Relaxed structures: Hf2BN

Films of Hf2BN were cut with (001) or (100) faces. Each has the bulk's composition, and bare surfaces. Indices refer to the conventional cell of the ordered crystal (Cmcm). The in-plane lattice was held at the bulk's, and all atoms relaxed.

The (001) surface of Hf2BN (Cmcm), 9.5 Å film, relaxed in r2SCAN:
24
Lattice="9.4132 -0.0109 0 -0.5866 3.282 0 0 0 20.8909" pbc="T T F"
Hf 1.337 0.239 6.395
N 3.444 0.615 6.598
Hf 5.473 0.978 6.559
B 8.848 1.581 6.563
Hf 7.566 3.046 7.931
N 5.308 2.642 7.968
B 0.345 1.755 8.086
Hf 3.097 2.247 8.06
Hf 5.613 1.003 9.564
B 8.701 1.555 9.628
Hf 1.328 0.237 9.715
N 3.477 0.621 9.698
N 5.35 2.65 11.192
Hf 7.499 3.034 11.176
B 0.125 1.716 11.263
Hf 3.214 2.268 11.326
Hf 5.73 1.024 12.831
B 8.481 1.516 12.805
N 3.518 0.629 12.922
Hf 1.26 0.225 12.96
B -0.021 1.69 14.328
Hf 3.354 2.293 14.332
N 5.383 2.656 14.293
Hf 7.489 3.032 14.496

The (001) surface of Hf2BN (Cmcm), 9.5 Å film, relaxed in PBEsol:
24
Lattice="9.4017 -0.0004 0 -0.5823 3.2576 0 0 0 20.8909" pbc="T T F"
Hf 1.344 0.24 6.425
N 3.438 0.615 6.608
Hf 5.472 0.978 6.597
B 8.824 1.577 6.591
N 5.316 2.631 7.987
Hf 7.554 3.031 7.965
B 0.332 1.74 8.101
Hf 3.107 2.236 8.075
Hf 5.593 1 9.579
B 8.704 1.556 9.634
Hf 1.33 0.238 9.719
N 3.465 0.619 9.703
N 5.354 2.638 11.188
Hf 7.489 3.019 11.172
B 0.115 1.701 11.257
Hf 3.226 2.257 11.312
Hf 5.712 1.021 12.816
B 8.487 1.517 12.79
Hf 1.266 0.226 12.926
N 3.503 0.626 12.904
B -0.004 1.68 14.3
Hf 3.347 2.279 14.294
N 5.381 2.643 14.283
Hf 7.475 3.017 14.466

The (100) surface of Hf2BN (Cmcm), 8.3 Å film, relaxed in r2SCAN:
40
Lattice="18.5288 0 0 0 3.179 0 0 0 19.6176" pbc="T T F"
Hf 10.609 0.795 6.366
Hf 7.92 2.384 6.366
Hf 14.771 0.795 6.647
B 18.147 0.795 6.596
B 0.382 2.384 6.596
Hf 3.758 2.384 6.647
N 12.707 0.795 6.666
N 5.822 2.384 6.666
B 8.728 0.795 8.034
B 9.801 2.384 8.034
Hf 1.406 0.795 8.095
Hf 17.122 2.384 8.095
N 3.701 0.795 8.153
Hf 5.952 0.795 8.16
Hf 12.577 2.384 8.16
N 14.828 2.384 8.153
Hf 10.504 0.795 9.809
N 12.721 0.795 9.809
Hf 14.875 0.795 9.809
B 18.127 0.795 9.809
B 0.402 2.384 9.809
Hf 3.654 2.384 9.809
N 5.808 2.384 9.809
Hf 8.025 2.384 9.809
Hf 1.406 0.795 11.523
N 3.701 0.795 11.464
Hf 5.952 0.795 11.457
Hf 12.577 2.384 11.457
N 14.828 2.384 11.464
Hf 17.122 2.384 11.523
B 8.728 0.795 11.583
B 9.801 2.384 11.583
N 12.707 0.795 12.952
Hf 14.771 0.795 12.97
B 18.147 0.795 13.022
B 0.382 2.384 13.022
Hf 3.758 2.384 12.97
N 5.822 2.384 12.952
Hf 10.609 0.795 13.251
Hf 7.92 2.384 13.251

The (100) surface of Hf2BN (Cmcm), 8.3 Å film, relaxed in PBEsol:
40
Lattice="18.5098 0 0 0 3.1564 0 0 0 19.6176" pbc="T T F"
Hf 10.6 0.789 6.392
Hf 7.91 2.367 6.392
B 18.126 0.789 6.629
B 0.384 2.367 6.629
N 12.69 0.789 6.664
Hf 14.756 0.789 6.687
Hf 3.753 2.367 6.687
N 5.82 2.367 6.664
B 8.73 0.789 8.05
B 9.78 2.367 8.05
Hf 1.408 0.789 8.121
Hf 17.102 2.367 8.121
N 3.682 0.789 8.161
Hf 5.927 0.789 8.162
Hf 12.583 2.367 8.162
N 14.828 2.367 8.161
Hf 10.502 0.789 9.809
N 12.682 0.789 9.809
Hf 14.825 0.789 9.809
B 18.118 0.789 9.809
B 0.392 2.367 9.809
Hf 3.685 2.367 9.809
N 5.828 2.367 9.809
Hf 8.008 2.367 9.809
Hf 1.408 0.789 11.497
N 3.682 0.789 11.457
Hf 5.927 0.789 11.456
Hf 12.583 2.367 11.456
N 14.828 2.367 11.457
Hf 17.102 2.367 11.497
B 8.73 0.789 11.568
B 9.78 2.367 11.568
Hf 14.756 0.789 12.93
Hf 3.753 2.367 12.93
N 12.69 0.789 12.954
B 18.126 0.789 12.988
B 0.384 2.367 12.988
N 5.82 2.367 12.954
Hf 10.6 0.789 13.226
Hf 7.91 2.367 13.226
